Relaxed structures: SrGa2Se4

Biaxial strain was applied to SrGa2Se4 in the (010) plane. Positive strain is tensile. Indices refer to the conventional cell of the ordered crystal (Cccm). The atoms and the rest of the lattice relaxed, so that the only stress is the imposed one.

SrGa2Se4 (Cccm), -1.2% biaxial strain in the (010) plane, relaxed in r2SCAN (VASP):
{"group": "Cccm", "cell": {"a": 6.218, "b": 11.063, "c": 10.909}, "sites": [["Ga", "8l", 0.0008, 0.24, 0], ["Se", "8k", 0.25, 0.25, 0.1696], ["Se", "8l", 0.2352, 0.4171, 0.5], ["Sr", "4b", 0, 0.5, 0.25]]}

SrGa2Se4 (Cccm), -1.2% biaxial strain in the (010) plane, relaxed in PBEsol (VASP):
{"group": "Cccm", "cell": {"a": 6.165, "b": 10.881, "c": 10.736}, "sites": [["Ga", "8l", 0.0012, 0.2397, 0], ["Se", "8k", 0.25, 0.25, 0.1739], ["Se", "8l", 0.235, 0.4211, 0.5], ["Sr", "4b", 0, 0.5, 0.25]]}

SrGa2Se4 (Cccm), +1.2% biaxial strain in the (010) plane, relaxed in r2SCAN (VASP):
{"group": "Cccm", "cell": {"a": 6.369, "b": 10.898, "c": 11.174}, "sites": [["Ga", "8l", 0.0014, 0.238, 0], ["Se", "8k", 0.25, 0.25, 0.165], ["Se", "8l", 0.2319, 0.4172, 0.5], ["Sr", "4b", 0, 0.5, 0.25]]}

SrGa2Se4 (Cccm), +1.2% biaxial strain in the (010) plane, relaxed in PBEsol (VASP):
{"group": "Cccm", "cell": {"a": 6.314, "b": 10.713, "c": 10.997}, "sites": [["Ga", "8l", 0.0016, 0.2375, 0], ["Se", "8k", 0.25, 0.25, 0.169], ["Se", "8l", 0.2309, 0.4212, 0.5], ["Sr", "4b", 0, 0.5, 0.25]]}

SrGa2Se4 (Cccm), +2.4% biaxial strain in the (010) plane, relaxed in r2SCAN (VASP):
{"group": "Cccm", "cell": {"a": 6.445, "b": 10.827, "c": 11.307}, "sites": [["Ga", "8l", 0.0014, 0.2376, 0], ["Se", "8k", 0.25, 0.25, 0.1627], ["Se", "8l", 0.231, 0.4172, 0.5], ["Sr", "4b", 0, 0.5, 0.25]]}

SrGa2Se4 (Cccm), +2.4% biaxial strain in the (010) plane, relaxed in PBEsol (VASP):
{"group": "Cccm", "cell": {"a": 6.389, "b": 10.637, "c": 11.127}, "sites": [["Ga", "8l", 0.0017, 0.2366, 0], ["Se", "8k", 0.25, 0.25, 0.1665], ["Se", "8l", 0.2292, 0.4212, 0.5], ["Sr", "4b", 0, 0.5, 0.25]]}

SrGa2Se4 (Cccm), +2.4% biaxial strain in the (010) plane, other dimensions held, relaxed in r2SCAN (VASP):
{"group": "Cccm", "cell": {"a": 6.445, "b": 10.989, "c": 11.307}, "sites": [["Ga", "8l", 0.0014, 0.2377, 0], ["Se", "8k", 0.25, 0.25, 0.1627], ["Se", "8l", 0.2305, 0.4152, 0.5], ["Sr", "4b", 0, 0.5, 0.25]]}

SrGa2Se4 (Cccm), +2.4% biaxial strain in the (010) plane, other dimensions held, relaxed in PBEsol (VASP):
{"group": "Cccm", "cell": {"a": 6.389, "b": 10.791, "c": 11.127}, "sites": [["Ga", "8l", 0.0015, 0.237, 0], ["Se", "8k", 0.25, 0.25, 0.1665], ["Se", "8l", 0.2291, 0.4193, 0.5], ["Sr", "4b", 0, 0.5, 0.25]]}
